Relaxed structures: HfTaS2Se2

Sheets with different numbers of (100) layers were taken from layered HfTaS2Se2, stacked as in the bulk. Indices refer to the conventional cell of the ordered crystal (Cm). On the hexagonal axes of the simpler crystal in which Hf and Ta aren't told apart, (100) is of the type {0001}. Each sheet stands free in vacuum, and its atoms and in-plane lattice relaxed.

HfTaS2Se2 (Cm), relaxed in optB88-vdW (CP2K):
{"group": "Cm", "cell": {"a": 13.595, "b": 3.551, "c": 6.175, "beta": 116.79}, "sites": [["Hf", "2a", 0.4924, 0.5, 0.9925], ["S", "2a", 0.3741, 0, 0.6994], ["S", "2a", 0.3757, 0.5, 0.2176], ["Se", "2a", 0.1311, 0.5, 0.3015], ["Se", "2a", 0.1312, 0, 0.7936], ["Ta", "2a", 0.4955, 0, 0.4954]]}

A sheet of HfTaS2Se2 (Cm), 1 layer, relaxed in r2SCAN+D3(BJ) (our DFT code):
6
Lattice="6.1725 0 0 0 3.5466 0 0 0 16.1464" pbc="T T F"
S 2.108 0 6.549
S 5.081 1.773 6.523
Hf 0.001 0 7.948
Ta 3.085 1.773 7.993
Se 4.092 0 9.615
Se 1.064 1.773 9.618

A sheet of HfTaS2Se2 (Cm), 1 layer, relaxed in rVV10 (our DFT code):
6
Lattice="6.2367 0 0 0 3.587 0 0 0 16.1464" pbc="T T F"
S 2.132 0 6.528
S 5.137 1.793 6.502
Hf 0.001 0 7.938
Ta 3.116 1.793 7.988
Se 4.135 0 9.644
Se 1.072 1.793 9.646

A sheet of HfTaS2Se2 (Cm), 1 layer, relaxed in optB88-vdW (CP2K):
6
Lattice="6.1677 0 0 0 3.5517 0 0 0 16.1464" pbc="T T F"
S 2.102 0 6.534
S 5.089 1.776 6.511
Hf 6.166 0 7.954
Ta 3.086 1.776 7.978
Se 4.086 0 9.633
Se 1.058 1.776 9.636

A sheet of HfTaS2Se2 (Cm), 2 layers, relaxed in r2SCAN+D3(BJ) (our DFT code):
12
Lattice="6.1666 0 0 0 3.54 0 0 0 22.2245" pbc="T T F"
S 5.073 1.77 6.523
S 2.108 0 6.55
Hf 0.002 0 7.944
Ta 3.081 1.77 8.006
Se 4.092 0 9.62
Se 1.06 1.77 9.617
S 2.021 0 12.6
S 5.213 1.77 12.62
Hf 3.11 1.77 14.03
Ta 0.026 0 14.063
Se 4.176 0 15.696
Se 1.03 1.77 15.691

A sheet of HfTaS2Se2 (Cm), 2 layers, relaxed in rVV10 (our DFT code):
12
Lattice="6.2353 0 0 0 3.5824 0 0 0 22.2245" pbc="T T F"
S 2.136 0 6.524
S 5.132 1.791 6.496
Hf 0.004 0 7.926
Ta 3.114 1.791 7.999
Se 4.142 0 9.646
Se 1.07 1.791 9.639
S 2.045 0 12.583
S 5.269 1.791 12.601
Hf 3.143 1.791 14.028
Ta 0.023 0 14.062
Se 4.219 0 15.73
Se 1.04 1.791 15.725

A sheet of HfTaS2Se2 (Cm), 2 layers, relaxed in optB88-vdW (CP2K):
12
Lattice="6.1702 0 0 0 3.55 0 0 0 22.2245" pbc="T T F"
S 2.111 0 6.535
S 5.093 1.775 6.511
Hf 0.004 0 7.948
Ta 3.09 1.775 7.99
Se 4.099 0 9.638
Se 1.064 1.775 9.632
S 2.027 0 12.591
S 5.207 1.775 12.607
Hf 3.103 1.775 14.033
Ta 0.021 0 14.052
Se 4.167 0 15.714
Se 1.025 1.775 15.71
